Orthorhombic Ni5Cu2Al7 from first principles

The starting structure is that of NiAl (Pm-3m), with 2/7 of the Ni replaced by Cu in one ordered arrangement.

We optimised the atoms and lattice with plane-wave PBEsol in Quantum ESPRESSO, keeping the symmetry. For comparison we relaxed it with the machine-learned potential PET-OMat-S.

Computing times, on virtual CPUs of a shared Intel Xeon server
Method | k-points | One run
PBEsol (Quantum ESPRESSO) | 10×7×7 | 5.3 min on 16 CPUs
r2SCAN (VASP) | 10×7×7 | not given
OFR2 (VASP) | 10×7×7 | not given
PET-OMat-S | n/a | under 1 s on 1 CPU
One run is the wall time to compute the 14-atom cell from scratch, at fixed geometry with those k-points, plus any analysis of its bands, orbitals and charges, which differs between methods.

The properties listed below are for a state with no moment on Ni. The density of states is a broadened average over interpolated bands, and can be 20% or more from the value at the Fermi level itself.

data_Ni5Cu2Al7
_symmetry_space_group_name_H-M 'Cmmm'
_symmetry_Int_Tables_number 65
_cell_length_a 4.062
_cell_length_b 28.417
_cell_length_c 2.912
_cell_angle_alpha 90
_cell_angle_beta 90
_cell_angle_gamma 90
loop_
_atom_site_label
_atom_site_fract_x
_atom_site_fract_y
_atom_site_fract_z
Al1 0 0.2162 0.5
Al2 0 0.3577 0.5
Al3 0 0.0696 0.5
Al4 0 0.5 0.5
Ni1 0 0.2867 0
Ni2 0 0.4287 0
Ni3 0 0 0
Cu1 0 0.143 0

Property | Method and value
Formation energy (eV/atom) | PBEsol gives −0.542, PET-OMat-S gives −0.539
Volume per atom (Å³) | PBEsol gives 12.01, PET-OMat-S gives 12.32
Bulk modulus (GPa) | PET-OMat-S gives 146
Density of states within 0.4 eV of E_F (states/eV per atom) | PBEsol gives 0.32

It has no band gap in PBEsol. The force field EAM has no result, as it relaxes the parent to another structure.

A sample of this composition has been made, with a cell that fits Pm-3m (Garcia-Galan et al., 2002).

At 0 K, PET-OMat-S finds no imaginary vibration in a supercell of 56 atoms.